Relaxed structures: NbWO4

The outermost plane of O on both faces of a (100) film of NbWO4 was replaced by S or Se. The film has 18 atoms in its cell. They relaxed, at the in-plane lattice that an earlier step gave it.

A (100) film of NbWO4, about 11 Å thick ({110} on the underlying tetragonal axes), relaxed in PBE (VASP):
18
Lattice="7.0993 0 0 0 2.7974 0 0 0 23.1416" pbc="T T F"
O 3.55 1.399 6.628
O 1.437 0 7.828
O 5.662 0 7.828
Nb 3.55 0 7.941
W 0 1.399 8.169
O 3.55 1.399 9.51
O 0 1.399 10.024
Nb 0 0 11.571
O 2.042 0 11.571
O 5.057 0 11.571
W 3.55 1.399 11.571
O 0 1.399 13.117
O 3.55 1.399 13.632
W 0 1.399 14.973
Nb 3.55 0 15.2
O 1.437 0 15.314
O 5.662 0 15.314
O 3.55 1.399 16.514

A (100) film of NbWO4, about 11 Å thick ({110} on the underlying tetragonal axes), with S for the outermost O, relaxed in PBE (VASP):
18
Lattice="7.0993 0 0 0 2.7974 0 0 0 22.8855" pbc="T T F"
S 3.55 1.399 5.813
O 1.416 0 7.672
O 5.684 0 7.672
Nb 3.55 0 7.776
W 0 1.399 8.051
O 3.55 1.399 9.406
O 0 1.399 9.901
Nb 0 0 11.443
O 2.044 0 11.443
O 5.055 0 11.443
W 3.55 1.399 11.443
O 0 1.399 12.985
O 3.55 1.399 13.48
W 0 1.399 14.835
Nb 3.55 0 15.109
O 1.416 0 15.213
O 5.684 0 15.213
S 3.55 1.399 17.072

A (100) film of NbWO4, about 11 Å thick ({110} on the underlying tetragonal axes), with Se for the outermost O, relaxed in PBE (VASP):
18
Lattice="7.0993 0 0 0 2.7974 0 0 0 22.8855" pbc="T T F"
Se 3.55 1.399 5.587
O 1.44 0 7.694
O 5.659 0 7.694
Nb 3.55 0 7.813
W 0 1.399 8.042
O 3.55 1.399 9.389
O 0 1.399 9.899
Nb 0 0 11.443
O 2.039 0 11.443
O 5.06 0 11.443
W 3.55 1.399 11.443
O 0 1.399 12.986
O 3.55 1.399 13.496
W 0 1.399 14.844
Nb 3.55 0 15.072
O 1.44 0 15.191
O 5.659 0 15.191
Se 3.55 1.399 17.299
